Relaxed structures: BaAg2GeSe4

In BaAg2GeSe4, one Se atom in 16 was replaced by As or Bi. All runs used one cell of 32 atoms, in which the atoms and the lattice relaxed.

BaAg2GeSe4 (I222), relaxed in r2SCAN:
{"group": "I222", "cell": {"a": 7.045, "b": 7.389, "c": 8.335}, "sites": [["Ag", "4i", 0, 0, 0.3173], ["Ba", "2b", 0, 0.5, 0.5], ["Ge", "2d", 0, 0.5, 0], ["Se", "8k", 0.1928, 0.3116, 0.838]]}

As substituting for Se in BaAg2GeSe4 (I222), 1 in 16, relaxed in r2SCAN:
32
Lattice="7.0682 -7.3676 -0.023 7.0324 7.3335 -0.0278 -7.0809 0.0144 8.3163" pbc="T T T"
Ba 3.533 -0.025 -0.01
Ba 10.585 -0.043 -0.018
Se 5.657 -5.054 1.324
Se 8.381 -2.286 1.31
Se 5.656 2.297 1.328
Ag 3.424 3.602 1.344
Se 1.346 -2.276 1.352
Ag 3.506 -3.665 1.49
Ag -0.054 0.043 2.623
Ag 7.046 -0.036 2.639
Se 4.877 -1.394 2.818
Se 2.147 1.378 2.793
Se 9.197 1.361 2.755
Se 4.853 5.924 2.789
Ba 7.049 -3.692 4.097
Ge 3.492 7.329 4.121
Ba 0.013 -3.678 4.19
Ge 3.511 0.005 4.161
Se 2.16 -1.402 5.507
Se -2.171 1.387 5.49
Se 4.875 1.389 5.518
Se 2.124 5.944 5.468
Ag -0.033 -0.051 5.656
Ag 7.159 0.176 5.772
Ag 3.523 -3.721 6.715
Ag 3.473 3.651 6.766
As 1.432 -5.126 6.949
Se 5.692 -2.284 6.88
Se 1.307 2.267 6.95
Se -1.406 -2.281 6.963
Ge 0.019 -3.738 8.228
Ge -0.057 3.685 8.28

As substituting for Se in BaAg2GeSe4 (I222), 1 in 16, relaxed in PBEsol:
32
Lattice="7.007 -7.2146 -0.0329 6.9665 7.1763 -0.0298 -7.0246 0.0209 8.1808" pbc="T T T"
Ba 10.501 -0.052 -0.026
Ba 3.521 -0.04 -0.011
Se 5.596 -4.969 1.314
Se 8.308 -2.183 1.317
Se 5.58 2.225 1.341
Ag 3.357 3.504 1.306
Se 1.344 -2.19 1.355
Ag 3.47 -3.587 1.473
Ag -0.077 0.039 2.57
Ag 6.965 -0.01 2.595
Se 2.099 1.37 2.692
Se 9.103 1.368 2.673
Se 4.811 5.746 2.718
Se 4.843 -1.4 2.751
Ba 6.992 -3.619 4.019
Ba 0.022 -3.599 4.119
Ge 3.468 0.012 4.086
Ge 3.458 7.169 4.05
Se 2.121 -1.401 5.441
Se -2.143 1.396 5.426
Se 4.845 1.393 5.445
Se 2.089 5.783 5.407
Ag -0.039 -0.048 5.557
Ag 7.095 0.17 5.637
Ag 3.504 -3.625 6.568
Se 5.639 -2.192 6.719
Ag 3.429 3.56 6.652
As 1.448 -5.039 6.836
Se -1.415 -2.204 6.807
Se 1.296 2.174 6.818
Ge 0.023 -3.638 8.09
Ge -0.068 3.61 8.144

Bi substituting for Se in BaAg2GeSe4 (I222), 1 in 16, relaxed in r2SCAN:
32
Lattice="7.1343 -7.4895 -0.0315 7.0291 7.3891 -0.0352 -7.1214 0.048 8.3716" pbc="T T T"
Ge 7.06 -3.742 -0.018
Ba 10.64 -0.091 -0.001
Ge 7.053 3.683 -0.031
Ba 3.729 -0.2 0.095
Ag 3.248 3.419 1.02
Se 5.633 2.345 1.315
Se 5.646 -5.057 1.406
Se 1.358 -2.314 1.382
Se 8.428 -2.327 1.353
Ag 3.464 -3.748 1.587
Ag 7.077 -0.082 2.612
Ag -0.061 0.087 2.671
Se 2.174 1.348 2.798
Se 9.217 1.331 2.776
Se 4.844 6.042 2.8
Se 4.926 -1.441 2.96
Ge 3.589 -7.445 4.149
Ba 6.985 3.705 4.108
Ge 3.513 0.005 4.224
Ba 0.029 3.708 4.177
Se 2.134 6.048 5.519
Se 2.142 -1.404 5.556
Ag 7.071 -0.045 5.602
Se -2.189 1.427 5.556
Se 4.897 1.376 5.58
Ag -0.045 -0.019 5.687
Ag 3.664 -3.616 6.484
Ag 3.453 3.675 6.845
Se 5.827 -2.281 6.931
Bi 1.541 -5.312 7.008
Se -1.429 -2.302 6.963
Se 1.3 2.292 7.024

Bi substituting for Se in BaAg2GeSe4 (I222), 1 in 16, relaxed in PBEsol:
32
Lattice="7.0679 -7.3026 -0.0352 6.9709 7.2115 -0.0207 -7.0529 0.0535 8.2264" pbc="T T T"
Ge 7.024 -3.626 -0.021
Ba 10.563 -0.091 0.013
Ge 6.998 3.588 -0.014
Ba 3.742 -0.209 0.106
Ag 3.163 3.284 0.99
Se 5.596 -4.947 1.4
Se 1.361 -2.204 1.368
Se 8.357 -2.198 1.372
Se 5.561 2.276 1.357
Ag 3.443 -3.629 1.577
Ag 6.979 0.007 2.506
Ag -0.104 0.095 2.621
Se 2.119 1.321 2.694
Se 9.137 1.354 2.722
Se 4.806 5.838 2.754
Se 4.91 -1.436 2.919
Ba 6.961 3.623 4.05
Ge -3.512 0.038 4.12
Ba 0.051 3.622 4.118
Ge 3.471 0.017 4.164
Ag 6.986 -0.042 5.436
Se 2.117 -1.412 5.507
Se -2.15 1.433 5.493
Se 4.862 1.401 5.513
Se 2.107 5.884 5.498
Ag -0.039 -0.022 5.595
Ag 3.667 -3.526 6.367
Ag 3.417 3.59 6.74
Se -1.419 -2.222 6.782
Se 5.78 -2.173 6.794
Bi 1.554 -5.22 6.872
Se 1.305 2.182 6.898
